Relaxed structures: Al4PAs3

In Al4PAs3, one As atom in 12 (site 2 of 2) was replaced by Sn or Sb. All runs used one cell of 32 atoms, in which the atoms and the lattice relaxed.

Al4PAs3 (Pmm2), relaxed in PBE+D3 (CP2K):
{"group": "Pmm2", "cell": {"a": 3.992, "b": 7.986, "c": 5.645}, "sites": [["Al", "1c", 0.5, 0, 0.5044], ["Al", "1d", 0.5, 0.5, 0.487], ["Al", "2g", 0, 0.257, 0.0045], ["As", "1a", 0, 0, 0.2495], ["As", "2h", 0.5, 0.2542, 0.7499], ["P", "1b", 0, 0.5, 0.2503]]}

Sn substituting for As (site 2 of 2) in Al4PAs3 (Pmm2), 1 in 12, relaxed in r2SCAN (VASP):
{"group": "Fmm2", "cell": {"a": 15.981, "b": 16.039, "c": 11.305}, "sites": [["Al", "8c", 0, 0.1265, 0.9979], ["Al", "8c", 0, 0.1359, 0.503], ["Al", "8d", 0.1236, 0, 0.7472], ["Al", "8d", 0.1318, 0, 0.2412], ["Al", "16e", 0.1255, 0.2496, 0.2573], ["Al", "16e", 0.2494, 0.1288, 0.4967], ["As", "4a", 0, 0, 0.8752], ["As", "8d", 0.2476, 0, 0.8757], ["As", "16e", 0.1259, 0.1281, 0.1233], ["As", "16e", 0.1262, 0.128, 0.6271], ["P", "8b", 0.25, 0.25, 0.375], ["P", "8c", 0, 0.2465, 0.8749], ["Sn", "4a", 0, 0, 0.3773]]}

Sn substituting for As (site 2 of 2) in Al4PAs3 (Pmm2), 1 in 12, relaxed in PBEsol (GPAW):
{"group": "Fmm2", "cell": {"a": 15.993, "b": 16.053, "c": 11.315}, "sites": [["Al", "8c", 0, 0.1266, 0.998], ["Al", "8c", 0, 0.1358, 0.5026], ["Al", "8d", 0.1235, 0, 0.7469], ["Al", "8d", 0.1315, 0, 0.2414], ["Al", "16e", 0.1255, 0.2496, 0.2576], ["Al", "16e", 0.2494, 0.1289, 0.4966], ["As", "4a", 0, 0, 0.8753], ["As", "8d", 0.2475, 0, 0.8758], ["As", "16e", 0.126, 0.1282, 0.1235], ["As", "16e", 0.1262, 0.1281, 0.6271], ["P", "8b", 0.25, 0.25, 0.3749], ["P", "8c", 0, 0.2465, 0.8747], ["Sn", "4a", 0, 0, 0.3774]]}

Sn substituting for As (site 2 of 2) in Al4PAs3 (Pmm2), 1 in 12, relaxed in PBE+D3 (CP2K):
{"group": "Fmm2", "cell": {"a": 16.045, "b": 16.106, "c": 11.351}, "sites": [["Al", "8c", 0, 0.1267, 0.9977], ["Al", "8c", 0, 0.1361, 0.5026], ["Al", "8d", 0.1236, 0, 0.747], ["Al", "8d", 0.1319, 0, 0.2409], ["Al", "16e", 0.1256, 0.2498, 0.2578], ["Al", "16e", 0.2495, 0.1292, 0.4966], ["As", "4a", 0, 0, 0.8753], ["As", "8d", 0.2475, 0, 0.8758], ["As", "16e", 0.1259, 0.1284, 0.1235], ["As", "16e", 0.1261, 0.1281, 0.627], ["P", "8b", 0.25, 0.25, 0.375], ["P", "8c", 0, 0.2464, 0.8749], ["Sn", "4a", 0, 0, 0.3771]]}

Sb substituting for As (site 2 of 2) in Al4PAs3 (Pmm2), 1 in 12, relaxed in r2SCAN (VASP):
{"group": "Fmm2", "cell": {"a": 15.993, "b": 16.001, "c": 11.305}, "sites": [["Al", "8c", 0, 0.127, 0.9977], ["Al", "8c", 0, 0.1356, 0.5049], ["Al", "8d", 0.1239, 0, 0.7482], ["Al", "8d", 0.1323, 0, 0.2408], ["Al", "16e", 0.1256, 0.2497, 0.257], ["Al", "16e", 0.2496, 0.1289, 0.4969], ["As", "4a", 0, 0, 0.8751], ["As", "8d", 0.2478, 0, 0.8753], ["As", "16e", 0.126, 0.1281, 0.123], ["As", "16e", 0.1262, 0.1278, 0.6271], ["P", "8b", 0.25, 0.25, 0.3748], ["P", "8c", 0, 0.2477, 0.8749], ["Sb", "4a", 0, 0, 0.3754]]}

Sb substituting for As (site 2 of 2) in Al4PAs3 (Pmm2), 1 in 12, relaxed in PBEsol (GPAW):
{"group": "Fmm2", "cell": {"a": 16.007, "b": 16.013, "c": 11.314}, "sites": [["Al", "8c", 0, 0.1271, 0.9977], ["Al", "8c", 0, 0.1355, 0.5046], ["Al", "8d", 0.1239, 0, 0.748], ["Al", "8d", 0.132, 0, 0.241], ["Al", "16e", 0.1256, 0.2497, 0.2573], ["Al", "16e", 0.2496, 0.129, 0.4968], ["As", "4a", 0, 0, 0.8752], ["As", "8d", 0.2478, 0, 0.8755], ["As", "16e", 0.1259, 0.1282, 0.1231], ["As", "16e", 0.1262, 0.1279, 0.627], ["P", "8b", 0.25, 0.25, 0.3747], ["P", "8c", 0, 0.2477, 0.8747], ["Sb", "4a", 0, 0, 0.3755]]}

Sb substituting for As (site 2 of 2) in Al4PAs3 (Pmm2), 1 in 12, relaxed in PBE+D3 (CP2K):
{"group": "Fmm2", "cell": {"a": 16.054, "b": 16.062, "c": 11.348}, "sites": [["Al", "8c", 0, 0.1272, 0.9976], ["Al", "8c", 0, 0.1357, 0.5046], ["Al", "8d", 0.1239, 0, 0.748], ["Al", "8d", 0.1322, 0, 0.2407], ["Al", "16e", 0.1256, 0.2497, 0.2576], ["Al", "16e", 0.2497, 0.1292, 0.4967], ["As", "4a", 0, 0, 0.8752], ["As", "8d", 0.2478, 0, 0.8754], ["As", "16e", 0.1259, 0.1283, 0.123], ["As", "16e", 0.1262, 0.128, 0.6271], ["P", "8b", 0.25, 0.25, 0.3748], ["P", "8c", 0, 0.2477, 0.8749], ["Sb", "4a", 0, 0, 0.3753]]}
